Relaxed structures: W2MoSi6

Biaxial strain was applied to W2MoSi6 in the (001) plane. Positive strain is tensile. Indices refer to the conventional cell of the ordered crystal (C222). On the hexagonal axes of the simpler crystal in which Mo and W aren't told apart, (001) is of the type {0001}. The atoms and the rest of the lattice relaxed, so that the only stress is the imposed one.

W2MoSi6 (C222), -2% biaxial strain in the (001) plane, relaxed in PBEsol (GPAW):
{"group": "C222", "cell": {"a": 4.488, "b": 7.782, "c": 6.686}, "sites": [["Mo", "2c", 0, 0.5, 0.5], ["Si", "4h", 0, 0.1636, 0.5], ["Si", "8l", 0.247, 0.0819, 0.1674], ["W", "4k", 0.25, 0.25, 0.8332]]}

W2MoSi6 (C222), +2% biaxial strain in the (001) plane, relaxed in PBEsol (GPAW):
{"group": "C222", "cell": {"a": 4.671, "b": 8.1, "c": 6.517}, "sites": [["Mo", "2c", 0, 0.5, 0.5], ["Si", "4h", 0, 0.163, 0.5], ["Si", "8l", 0.2465, 0.0817, 0.1674], ["W", "4k", 0.25, 0.25, 0.8334]]}

W2MoSi6 (C222), +2% biaxial strain in the (001) plane, other dimensions held, relaxed in PBEsol (GPAW):
{"group": "C222", "cell": {"a": 4.671, "b": 8.1, "c": 6.597}, "sites": [["Mo", "2c", 0, 0.5, 0.5], ["Si", "4h", 0, 0.1632, 0.5], ["Si", "8l", 0.2468, 0.0818, 0.1673], ["W", "4k", 0.25, 0.25, 0.8333]]}
